Relaxed structures: Hf3Si3N8

A uniaxial stress strained Hf3Si3N8 along [1-100]. Positive strain is tensile. Indices refer to the conventional cell of the ordered crystal (R3). The atoms and the rest of the lattice relaxed, so that the only stress is the imposed one.

Hf3Si3N8 (R3), +0.5% uniaxial strain along [1-100], relaxed in PBEsol (VASP):
14
Lattice="2.6516 2.2255 -4.5566 -5.297 2.2155 -0.0013 2.6522 2.2218 4.5552" pbc="T T T"
Hf 1.722 2.634 -2.903
N -0.691 2.444 -2.413
N -1.67 5.174 -2.167
Si -0.449 4.057 -1.725
N 2.72 5.179 -0.379
Hf -3.402 2.627 -0.01
N 0.009 3.827 0.003
N 0.002 6.555 -0.003
Si 1.741 4.059 0.467
N 2.459 2.444 0.602
Si -1.274 4.053 1.254
N -1.759 2.439 1.801
N -1.034 5.175 2.523
Hf 1.68 2.634 2.928

Hf3Si3N8 (R3), +1% uniaxial strain along [1-100], relaxed in PBEsol (VASP):
14
Lattice="2.6655 2.229 -4.5486 -5.3216 2.2102 -0.0036 2.668 2.2201 4.5457" pbc="T T T"
Hf 1.744 2.637 -2.884
N -0.688 2.443 -2.409
N -1.666 5.169 -2.168
Si -0.443 4.054 -1.723
N 2.724 5.175 -0.394
Hf -3.424 2.622 -0.008
N 0.017 3.827 0.005
N 0.001 6.566 -0.006
Si 1.755 4.057 0.465
N 2.475 2.441 0.597
Si -1.279 4.046 1.247
N -1.77 2.432 1.79
N -1.032 5.169 2.513
Hf 1.682 2.636 2.924

Hf3Si3N8 (R3), +1.5% uniaxial strain along [1-100], relaxed in PBEsol (VASP):
14
Lattice="2.6762 2.2326 -4.539 -5.3468 2.206 -0.0096 2.6862 2.2168 4.5372" pbc="T T T"
Hf 1.767 2.64 -2.86
N -0.691 2.443 -2.406
N -1.664 5.164 -2.17
Si -0.438 4.052 -1.722
N 2.724 5.171 -0.413
Hf -3.448 2.616 -0.008
N 0.025 3.827 0.005
N -0.002 6.575 -0.007
Si 1.77 4.054 0.461
N 2.491 2.437 0.591
Si -1.284 4.04 1.238
N -1.781 2.425 1.775
N -1.034 5.162 2.503
Hf 1.688 2.638 2.921

Hf3Si3N8 (R3), +1.5% uniaxial strain along [1-100], other dimensions held, relaxed in PBEsol (VASP):
14
Lattice="2.676 2.2224 -4.5665 -5.352 2.2224 0 2.676 2.2224 4.5665" pbc="T T T"
Hf 1.769 2.638 -2.88
N -0.688 2.437 -2.416
N -1.674 5.167 -2.157
Si -0.443 4.052 -1.73
N 2.709 5.171 -0.403
Hf -3.448 2.631 -0.019
N 0.01 3.841 0.009
N -0.015 6.61 0.005
Si 1.757 4.054 0.476
N 2.477 2.435 0.605
Si -1.299 4.054 1.252
N -1.786 2.433 1.789
N -1.039 5.173 2.521
Hf 1.667 2.641 2.949
